Relaxed structures: RuSi

One point defect at a time was put into RuSi: Si vacancy; Ru-on-Si antisite; Si-on-Ru antisite. The perfect cell has 32 atoms. Its lattice was held, and the atoms relaxed.

A neutral Si-on-Ru antisite in RuSi (P213), 32-atom cell, relaxed in PBEsol (VASP):
{"group": "R3", "cell": {"a": 13.265, "c": 8.123}, "sites": [["Ru", "9b", 0.0446, 0.7012, 0.704], ["Ru", "9b", 0.0487, 0.2028, 0.7024], ["Ru", "9b", 0.1274, 0.004, 0.3728], ["Ru", "9b", 0.1635, 0.3375, 0.215], ["Ru", "9b", 0.1735, 0.4707, 0.6967], ["Si", "3a", 0, 0, 0.5944], ["Si", "3a", 0, 0, 0.9246], ["Si", "9b", 0.0191, 0.3871, 0.1378], ["Si", "9b", 0.0239, 0.8771, 0.153], ["Si", "9b", 0.0286, 0.8083, 0.472], ["Si", "9b", 0.1667, 0.3366, 0.9171], ["Si", "9b", 0.1882, 0.7198, 0.4561]]}
